Relaxed structures: ZrTiGe2Si2

Films of ZrTiGe2Si2 with (110) faces were cut to different thicknesses. Each has the bulk's composition, and bare surfaces. Indices refer to the conventional cell of the ordered crystal (F222). The in-plane lattice was held at the bulk's, and all atoms relaxed.

ZrTiGe2Si2 (F222), relaxed in PBEsol (Quantum ESPRESSO):
{"group": "F222", "cell": {"a": 5.018, "b": 8.577, "c": 8.83}, "sites": [["Ge", "8i", 0.25, 0.0869, 0.25], ["Si", "8f", 0, 0.16, 0], ["Ti", "4b", 0, 0, 0.5], ["Zr", "4d", 0.25, 0.25, 0.75]]}

ZrTiGe2Si2 (F222), relaxed in LDA (CP2K):
{"group": "F222", "cell": {"a": 4.987, "b": 8.532, "c": 8.764}, "sites": [["Ge", "8i", 0.25, 0.0864, 0.25], ["Si", "8f", 0, 0.1604, 0], ["Ti", "4b", 0, 0, 0.5], ["Zr", "4d", 0.25, 0.25, 0.75]]}

The (110) surface of ZrTiGe2Si2 (F222), 4.3 Å film, relaxed in PBEsol (Quantum ESPRESSO):
12
Lattice="8.83 0 0 0 4.9687 0 0 0 16.5807" pbc="T T F"
Ge 1.751 1.776 6.856
Ge 3.278 4.562 6.866
Si 5.36 1.292 7.364
Zr 6.038 3.773 7.357
Si 8.688 3.768 7.386
Ti 7.998 1.251 7.851
Ti 3.583 2.552 8.73
Zr 1.623 0.03 9.224
Si 4.273 0.035 9.195
Si 0.945 2.511 9.216
Ge 6.166 2.027 9.724
Ge 7.693 4.21 9.714

The (110) surface of ZrTiGe2Si2 (F222), 4.3 Å film, relaxed in LDA (CP2K):
12
Lattice="8.7639 0 0 0 4.9412 0 0 0 16.5807" pbc="T T F"
Ge 1.748 1.725 6.857
Ge 3.244 4.524 6.877
Zr 5.986 3.755 7.35
Si 5.327 1.285 7.386
Si 8.616 3.745 7.394
Ti 7.943 1.243 7.858
Ti 3.561 2.539 8.723
Zr 1.604 0.027 9.231
Si 4.235 0.037 9.187
Si 0.946 2.497 9.194
Ge 6.13 2.057 9.724
Ge 7.626 4.199 9.704

The (110) surface of ZrTiGe2Si2 (F222), 6.5 Å film, relaxed in PBEsol (Quantum ESPRESSO):
18
Lattice="8.83 0 0 0 4.9687 0 0 0 18.7468" pbc="T T F"
Ge 1.976 4.96 6.445
Si 4.582 2.259 6.677
Zr 6.655 3.686 7.462
Si 4.291 4.842 7.733
Ge 2.359 2.393 7.754
Si 0.331 3.714 8.042
Ti 8.807 1.215 8.103
Ge 6.318 1.204 8.41
Zr 2.287 0.051 9.373
Ti 4.339 2.535 9.373
Ge 6.318 3.866 10.337
Ti 8.807 3.856 10.644
Si 0.331 1.357 10.704
Si 4.291 0.229 11.014
Ge 2.359 2.678 10.992
Zr 6.655 1.385 11.285
Si 4.582 2.811 12.07
Ge 1.976 0.11 12.302

The (110) surface of ZrTiGe2Si2 (F222), 6.5 Å film, relaxed in LDA (CP2K):
18
Lattice="8.7639 0 0 0 4.9412 0 0 0 18.7468" pbc="T T F"
Ge 1.945 4.939 6.467
Si 4.542 2.253 6.69
Zr 6.607 3.67 7.46
Si 4.264 4.824 7.745
Ge 2.34 2.372 7.775
Ti 8.745 1.2 8.1
Si 0.33 3.687 8.064
Ge 6.279 1.205 8.42
Zr 2.272 0.051 9.373
Ti 4.309 2.521 9.373
Ge 6.279 3.838 10.327
Ti 8.745 3.842 10.647
Si 0.33 1.355 10.682
Si 4.264 0.219 11.002
Ge 2.34 2.67 10.972
Zr 6.607 1.373 11.286
Si 4.542 2.79 12.056
Ge 1.945 0.104 12.28
